Relaxed structures: Cu2InGaO4

Films of Cu2InGaO4 with (11-20) faces were cut to different thicknesses. Each has the bulk's composition, and bare surfaces. The in-plane lattice was held at the bulk's, and all atoms relaxed.

The (11-20) surface of Cu2InGaO4 (P-3m1), 4.8 Å film, relaxed in PBE (VASP):
24
Lattice="11.675 0 0 0 5.5244 0 0 0 16.1895" pbc="T T F"
O 6.982 1.068 6.413
O 4.693 4.457 6.413
In 5.838 2.762 6.46
O 10.706 1.195 6.556
Cu 8.827 1.257 6.614
O 0.969 4.33 6.556
Cu 2.848 4.268 6.614
Ga 0 2.762 6.752
Ga 0 0 8.095
In 5.838 0 8.095
O 1.065 1.698 8.095
Cu 2.898 1.81 8.095
O 4.722 1.795 8.095
O 6.953 3.729 8.095
Cu 8.777 3.714 8.095
O 10.61 3.826 8.095
Ga 0 2.762 9.437
O 10.706 1.195 9.633
Cu 8.827 1.257 9.575
O 0.969 4.33 9.633
Cu 2.848 4.268 9.575
In 5.838 2.762 9.73
O 6.982 1.068 9.776
O 4.693 4.457 9.776

The (11-20) surface of Cu2InGaO4 (P-3m1), 6.4 Å film, relaxed in PBE (VASP):
32
Lattice="11.675 0 0 0 5.5244 0 0 0 17.7843" pbc="T T F"
O 6.943 1.058 6.303
O 10.637 1.366 6.313
O 1.038 4.158 6.313
O 4.732 4.466 6.303
Cu 8.77 1.292 6.463
In 5.838 2.762 6.491
Cu 2.905 4.232 6.463
Ga 0 0 7.125
Ga 0 2.762 7.08
In 5.838 0 7.918
O 1.043 1.401 7.882
O 10.632 4.124 7.882
Cu 2.876 1.602 8.056
O 4.714 1.816 8.108
O 6.961 3.709 8.108
Cu 8.799 3.922 8.056
O 6.961 0.946 9.676
Cu 8.799 1.16 9.728
Cu 2.876 4.365 9.728
O 4.714 4.578 9.676
O 10.632 1.362 9.902
In 5.838 2.762 9.866
O 1.043 4.163 9.902
Ga 0 0 10.705
Ga 0 2.762 10.659
In 5.838 0 11.293
Cu 2.905 1.47 11.321
Cu 8.77 4.054 11.321
O 1.038 1.396 11.472
O 4.732 1.704 11.482
O 6.943 3.821 11.482
O 10.637 4.129 11.472

The (11-20) surface of Cu2InGaO4 (P-3m1), 8.0 Å film, relaxed in PBE (VASP):
40
Lattice="11.675 0 0 0 5.5244 0 0 0 19.379" pbc="T T F"
O 7.002 1.071 6.321
O 4.673 4.454 6.321
In 5.838 2.762 6.393
Cu 8.842 1.243 6.622
O 10.724 1.172 6.645
Cu 2.833 4.282 6.622
O 0.951 4.352 6.645
Ga 0 2.762 6.91
In 5.838 0 7.926
O 4.722 1.826 8.014
O 6.953 3.698 8.014
Ga 0 0 8.093
O 1.042 1.778 8.23
Cu 2.892 1.849 8.2
Cu 8.783 3.676 8.2
O 10.634 3.746 8.23
O 6.937 0.901 9.69
Cu 8.806 0.95 9.69
O 10.687 0.941 9.69
Ga 0 2.762 9.69
In 5.838 2.762 9.69
O 0.988 4.583 9.69
Cu 2.869 4.575 9.69
O 4.738 4.623 9.69
O 1.042 1.778 11.149
O 10.634 3.746 11.149
Cu 2.892 1.849 11.179
Cu 8.783 3.676 11.179
Ga 0 0 11.286
O 4.722 1.826 11.365
O 6.953 3.698 11.365
In 5.838 0 11.453
Ga 0 2.762 12.469
O 10.724 1.172 12.734
O 0.951 4.352 12.734
Cu 8.842 1.243 12.757
Cu 2.833 4.282 12.757
In 5.838 2.762 12.986
O 7.002 1.071 13.058
O 4.673 4.454 13.058
